CuAg (P-3m1)

CuAg was built from AuAg (P-3m1) by replacing Au by Cu.

Method
r2SCAN: meta-GGA DFT (our DFT code), gave the structure
PBEsol: plane-wave DFT (our DFT code), relaxed for itself

Computing times, on virtual CPUs of a shared AMD EPYC server
Method | k-points | One run
r2SCAN (our DFT code) | 14×14×4 | 32 s on 1 CPU
PBEsol (our DFT code) | 14×14×4 | 21 s on 1 CPU
r2SCAN+SOC (our DFT code) | 14×14×4 | 50 s on 2 CPUs
HSE06 (our DFT code) | 11×11×3 | 36 s on 2 CPUs
RPA@r2SCAN (VASP) | n/a | not given
One run is the wall time to compute the 4-atom cell from scratch, at fixed geometry with those k-points, plus any analysis of its bands, orbitals and charges, which differs between methods. The RPA's time for a cell covers about twenty starts of its program, on the primitive cell and several k-meshes, which count as one run.

The plasma energy is the unscreened one, from the bands' slopes on the Fermi surface, which was sampled on a fine grid of its own, and not on the k-mesh. It is not the plasmon's energy, which is shifted by transitions between bands. Among metals that have been measured, Drude fits to optical data mostly come within 10% of such values for simple and noble metals. They are up to about 40% lower for transition metals and their compounds, and lower still for strongly correlated ones. The mean over directions is a root mean square. The resistivity is only the part that phonons cause in a perfect, ordered crystal, by the Boltzmann equation with harmonic phonons and no thermal expansion. In tests, half of 74 compounds measured 1.1 to 2 times r2SCAN's value, or 1.2 to 2.1 times PBEsol's, in part from their defects. A quarter measured more, carbides often several times as much, and a few about a third less than was computed. The mean over directions is the inverse of the mean conductivity, and is near a polycrystal's value.

Structure
The crystal is trigonal (P-3m1). Its primitive cell in JSON:
{"lattice_angstrom": [[2.7657, 0.0, 0.0], [-1.3828, 2.3951, 0.0], [0.0, 0.0, 8.8164]], "species": ["Ag", "Ag", "Cu", "Cu"], "fractional": [[0.3333, 0.6667, 0.1416], [0.6667, 0.3333, 0.8584], [0.3333, 0.6667, 0.608], [0.6667, 0.3333, 0.392]]}

Stability
At 0 K, r2SCAN finds no imaginary vibration in a supercell of 200 atoms. In r2SCAN it is unstable against its elements. The RPA's numerical error is about 5 meV per atom in a crystal with a clear gap and 15 in one without, or at times three times that, so it doesn't resolve smaller differences. In RPA@r2SCAN (VASP), at the r2SCAN geometry, this crystal's formation energy from the elements is 0.078 eV/atom.

Properties
Formation energy (eV/atom): r2SCAN gives 0.122, PBEsol gives 0.112
Volume per atom (Å³): r2SCAN gives 14.60, PBEsol gives 14.23
Resistivity from phonons at 300 K (mean over directions), in μΩ cm: r2SCAN gives 3.45, PBEsol gives 3.14
Drude plasma energy (mean over directions), in eV: r2SCAN gives 8.74, PBEsol gives 8.59

It has no band gap in r2SCAN. It has none in HSE06 either.

Experiment
A sample of this composition has been made, with a cell that fits Fm-3m (Klement, 1962).